Monoclinic Mn4PSbAs2 from first principles

Mn4PSbAs2 was built from Mn4PAs3 (Pm) by replacing 33.3% of the As by Sb in an ordered pattern.

How was it computed?
Structure relaxed by PBEsol in a DFT program. Relaxed separately: the machine-learned potential MACE-MPA-0 and r2SCAN.

Computing times, on virtual CPUs of a shared AMD EPYC server
Method | k-points | One run
PBEsol | 7×7×7 | 4.7 min on 8 CPUs
r2SCAN | 7×7×7 | 4.1 min on 16 CPUs
MACE-MPA-0 | n/a | under 1 s on 1 CPU
PBEsol+DMFT (w2dynamics) | 6×6×6 | not given
One run is the wall time to compute the 16-atom cell from scratch, at fixed geometry with those k-points, plus any analysis of its bands, orbitals and charges, which differs between methods. DMFT's k-points and times are for primitive cells, which can have fewer atoms, and one run covers its bands and all the iterations of its loop.

The formation energy's elemental references include antiferromagnetic fcc Mn and orthorhombic P. The spins were started parallel, and another order may lie lower. A review of the runs doubts the volume per atom, spin moment per atom and formation energy from r2SCAN, as this method may have relaxed the cell to another structure than the given one.

Where are the atoms?
The crystal is monoclinic (Cm). Its primitive cell in fractional coordinates:
a, b, c = 6.413, 6.413, 6.927 Å; α, β, γ = 104.81°, 104.84°, 116.57°
P 0.4623 0.2673 0.2172
P 0.9498 0.7549 0.2172
Mn 0.0018 0.0042 0.006
Mn 0.5009 0.4981 0.9991
Mn 0.2796 0.8186 0.0981
Mn 0.7999 0.3103 0.1101
Mn 0.5481 0.5517 0.6095
Mn 0.0577 0.0614 0.6095
Mn 0.7684 0.2823 0.4749
Mn 0.1926 0.7065 0.4749
Sb 0.5158 0.1901 0.706
Sb 0.5824 0.7949 0.3773
As 0.0063 0.7185 0.7248
As 0.0932 0.2788 0.372
As 0.0481 0.3503 0.8861
As 0.5358 0.838 0.8861

What is known of its stability?
At 0 K, MACE-MPA-0 finds no imaginary vibration in a supercell of 64 atoms. Its PBEsol energy of mixing from Mn4PAs3 and Mn4PSb3 in the Pm structure is +34 meV/atom.

What does the calculation predict?
Method | Formation energy (eV/atom) | Spin moment per atom (μB) | Volume per atom (Å³) | Bulk modulus (GPa)
PBEsol | −0.273 | 0.76 | 13.91 | n/a
MACE-MPA-0 | −0.262 | n/a | 14.97 | 48
r2SCAN | n/a | 1.80 | n/a | n/a

It has no band gap in PBEsol, and the states at the Fermi level are mainly Mn d. Dynamical mean-field theory (PBEsol+DMFT in w2dynamics; U = 6 eV and J = 0.76 eV on Mn d; a static U of 2 eV on As p and 2 eV on P p and 2 eV on Sb p) describes the paramagnet at 600 K. Such results depend on U and J, and some true Mott insulators stay metals. The paramagnet is a metal whose carriers scatter off the localised d electrons of Mn, so no mass enhancement is given. It has unscreened d moments of up to 1.8 μB.